Orthorhombic ScVSn2 from first principles

The starting structure is that of TiSi (Pnma), with Ti replaced by equal parts of Sc and V and Si replaced by Sn in one ordered arrangement.

How was it computed?
We optimised the atoms and lattice with plane-wave PBEsol, keeping the symmetry. We then ran r2SCAN on the result.

Computing times, on virtual CPUs of a shared Intel Xeon (Granite Rapids) server
Method | k-points | One run
PBEsol | 9×5×7 | 74 s on 6 CPUs
r2SCAN | 9×5×7 | 3.1 min on 2 CPUs
One run is the wall time to compute the 8-atom cell from scratch, at fixed geometry with those k-points, plus any analysis of its bands, orbitals and charges, which differs between methods.

The density of states is a broadened average over interpolated bands, and can be 20% or more from the value at the Fermi level itself. Bulk ScVSn2 was computed with parallel spins. At its relaxed geometry under PBEsol, the lower of two antiparallel starts ends within 15 meV per magnetic atom, so the true order is left open.

Where are the atoms?
data_ScVSn2
_symmetry_space_group_name_H-M 'Pmn21'
_symmetry_Int_Tables_number 31
_cell_length_a 4.242
_cell_length_b 7.078
_cell_length_c 5.477
_cell_angle_alpha 90
_cell_angle_beta 90
_cell_angle_gamma 90
loop_
_atom_site_label
_atom_site_fract_x
_atom_site_fract_y
_atom_site_fract_z
Sc1 0 0.5622 0.1505
V1 0 0.0613 0.3516
Sn1 0 0.1837 0.8197
Sn2 0 0.7269 0.6781

What does the calculation predict?
Method | Formation energy (eV/atom) | Spin moment per atom (μB) | Volume per atom (Å³) | Density of states at E_F (states/eV per atom)
PBEsol | −0.172 | 0.34 | 20.56 | 0.70
r2SCAN | n/a | 0.41 | n/a | 0.41

It has no band gap in PBEsol, and the states at the Fermi level are mainly V d and Sc d. The machine-learned potential SevenNet-0 has no result, as it relaxes the parent to another structure.